Relaxed structures: V7Ni

In V7Ni, one Ni atom in 4 was replaced by Mn, Co or Cu. All runs used one cell of 32 atoms, in which the atoms and the lattice relaxed.

Mn substituting for Ni in V7Ni (I4/mmm), 1 in 4, relaxed in r2SCAN:
{"group": "I4/mmm", "cell": {"a": 5.891, "c": 23.613}, "sites": [["Mn", "2a", 0, 0, 0], ["Ni", "2b", 0, 0, 0.5], ["Ni", "4d", 0, 0.5, 0.25], ["V", "4c", 0, 0.5, 0], ["V", "4e", 0, 0, 0.1277], ["V", "4e", 0, 0, 0.2499], ["V", "4e", 0, 0, 0.3737], ["V", "8g", 0, 0.5, 0.1229], ["V", "16m", 0.2453, 0.2453, 0.0617], ["V", "16m", 0.2492, 0.2492, 0.3128]]}

Mn substituting for Ni in V7Ni (I4/mmm), 1 in 4, relaxed in PBEsol:
{"group": "I4/mmm", "cell": {"a": 5.853, "c": 23.423}, "sites": [["Mn", "2a", 0, 0, 0], ["Ni", "2b", 0, 0, 0.5], ["Ni", "4d", 0, 0.5, 0.25], ["V", "4c", 0, 0.5, 0], ["V", "4e", 0, 0, 0.1275], ["V", "4e", 0, 0, 0.25], ["V", "4e", 0, 0, 0.374], ["V", "8g", 0, 0.5, 0.123], ["V", "16m", 0.2456, 0.2456, 0.0619], ["V", "16m", 0.2492, 0.2492, 0.3129]]}

Co substituting for Ni in V7Ni (I4/mmm), 1 in 4, relaxed in r2SCAN:
{"group": "I4/mmm", "cell": {"a": 5.885, "c": 23.625}, "sites": [["Co", "2a", 0, 0, 0], ["Ni", "2b", 0, 0, 0.5], ["Ni", "4d", 0, 0.5, 0.25], ["V", "4c", 0, 0.5, 0], ["V", "4e", 0, 0, 0.1273], ["V", "4e", 0, 0, 0.2501], ["V", "4e", 0, 0, 0.3735], ["V", "8g", 0, 0.5, 0.1227], ["V", "16m", 0.2478, 0.2478, 0.0622], ["V", "16m", 0.2497, 0.2497, 0.3128]]}

Co substituting for Ni in V7Ni (I4/mmm), 1 in 4, relaxed in PBEsol:
{"group": "I4/mmm", "cell": {"a": 5.848, "c": 23.446}, "sites": [["Co", "2a", 0, 0, 0], ["Ni", "2b", 0, 0, 0.5], ["Ni", "4d", 0, 0.5, 0.25], ["V", "4c", 0, 0.5, 0], ["V", "4e", 0, 0, 0.1272], ["V", "4e", 0, 0, 0.2501], ["V", "4e", 0, 0, 0.3736], ["V", "8g", 0, 0.5, 0.1228], ["V", "16m", 0.2479, 0.2479, 0.0624], ["V", "16m", 0.2497, 0.2497, 0.3129]]}

Cu substituting for Ni in V7Ni (I4/mmm), 1 in 4, relaxed in r2SCAN:
{"group": "I4/mmm", "cell": {"a": 5.892, "c": 23.728}, "sites": [["Cu", "2a", 0, 0, 0], ["Ni", "2b", 0, 0, 0.5], ["Ni", "4d", 0, 0.5, 0.25], ["V", "4c", 0, 0.5, 0], ["V", "4e", 0, 0, 0.1273], ["V", "4e", 0, 0, 0.2498], ["V", "4e", 0, 0, 0.3719], ["V", "8g", 0, 0.5, 0.1231], ["V", "16m", 0.2479, 0.2479, 0.4367], ["V", "16m", 0.2499, 0.2499, 0.1874]]}

Cu substituting for Ni in V7Ni (I4/mmm), 1 in 4, relaxed in PBEsol:
{"group": "I4/mmm", "cell": {"a": 5.854, "c": 23.552}, "sites": [["Cu", "2a", 0, 0, 0], ["Ni", "2b", 0, 0, 0.5], ["Ni", "4d", 0, 0.5, 0.25], ["V", "4c", 0, 0.5, 0], ["V", "4e", 0, 0, 0.1272], ["V", "4e", 0, 0, 0.2498], ["V", "4e", 0, 0, 0.3721], ["V", "8g", 0, 0.5, 0.1232], ["V", "16m", 0.248, 0.248, 0.4367], ["V", "16m", 0.2499, 0.2499, 0.1874]]}
